Relaxed structures: W2S3Se

In W2S3Se, every W atom was replaced by Nb, Mo or Re. Each began in the structure of W2S3Se, and the atoms and the lattice relaxed within its symmetry.

Re2S3Se (P3m1), held on the lattice of W2S3Se, spin-polarized, relaxed in PBE+D3(BJ) (VASP):
{"group": "P3m1", "cell": {"a": 3.184, "c": 12.281}, "sites": [["Re", "1b", "1/3", "2/3", 0.2485], ["Re", "1c", "2/3", "1/3", 0.7595], ["S", "1b", "1/3", "2/3", 0.8804], ["S", "1c", "2/3", "1/3", 0.1249], ["S", "1c", "2/3", "1/3", 0.3758], ["Se", "1b", "1/3", "2/3", 0.6111]]}
